EuNi3Ga2 (P6/mmm)

The starting structure is that of TbNi3Ga2 (Cmmm), with Tb replaced by Eu.

Method
VASP relaxed the atoms and the lattice in PBE+U, with PBE PAW potentials (Ni_pv, Ga_d, Eu), a 520 eV cutoff, Gaussian smearing of 0.1 eV, U = 6 eV on Eu f and 4×4×7 k-points along the computed cell's own vectors. The spins are collinear and spin–orbit coupling is left out, so no moment has an orbital part. An atom's moment is the part within a sphere round it, so the atoms' moments needn't add up to the cell's. In a test, a search of spin orders like the one below ended with antiparallel spins for three in four known antiferromagnets, and with parallel ones for seven in eight ferromagnets.

Computing times, on virtual CPUs of a shared server
Method | k-points | Work | Runs | Total CPU time
PBE+U (VASP) | 4×4×7 | 1 cell of 18 atoms, relaxed | 4 | 28 h
A total includes any relaxation, mostly from another method's geometry, and further runs for band edges, spin states, other properties or references, whose cells and meshes can differ.

The PBE+U formation energy is against the pure elements, each relaxed by the same method, and has no fitted corrections. In a test on known compounds, such values lay typically 0.05 eV per atom from measured enthalpies, and over 0.18 in one case of ten. It doesn't show whether the crystal is stable against other compounds.

Structure
The crystal is hexagonal (P6/mmm). Its 18-atom cell in extended XYZ format, in Å:
18
Lattice="4.6075 -7.9805 0 4.6075 7.9805 0 0 0 3.8675" pbc="T T T"
Ni 0 0 0
Ni 2.304 3.99 0
Ni 2.304 -3.99 0
Ni 4.608 2.857 0
Ni 2.133 -1.429 0
Ni 7.082 -1.429 0
Ni 4.608 -2.857 0
Ni 2.133 1.429 0
Ni 7.082 1.429 0
Ga 1.653 0 1.934
Ga 6.085 -2.559 1.934
Ga 6.085 2.559 1.934
Ga 7.562 0 1.934
Ga 3.13 2.559 1.934
Ga 3.13 -2.559 1.934
Eu 4.608 0 0
Eu 4.608 5.32 1.934
Eu 4.608 -5.32 1.934

Spin moments in μB, in the same order of atoms:
PBE+U: −0.04 −0.04 −0.04 −0.04 −0.04 −0.04 −0.04 −0.04 −0.04 0.00 0.00 0.00 0.00 0.00 0.00 6.74 6.70 6.70

Results
Property | Method and value
Net spin moment of the 18-atom cell | PBE+U gives 20.95 μB
Formation energy | PBE+U gives −0.409 eV/atom
Volume | PBE+U gives 15.80 Å³ per atom

In PBE+U the state given has parallel spins, and no gap or one of under 0.1 eV. Its spins started with sizes of 1.5 μB on Ni and 7 μB on Eu. The crystal was first relaxed from a start with the spin of Eu opposed to those of the 3d metals, and two other patterns of signs were then tried at that geometry. The first state is the one given. The nearest other had antiparallel spins that don't cancel, with a net moment of 6.99 μB for this cell, and lay 5 meV per atom of Eu above it. So small a difference leaves the true order open. The relaxation kept the symmetry of the atoms and their starting spins. Any distortions of under 0.02 Å were then averaged out. The crystal started in the space group Cmmm and ended in P6/mmm.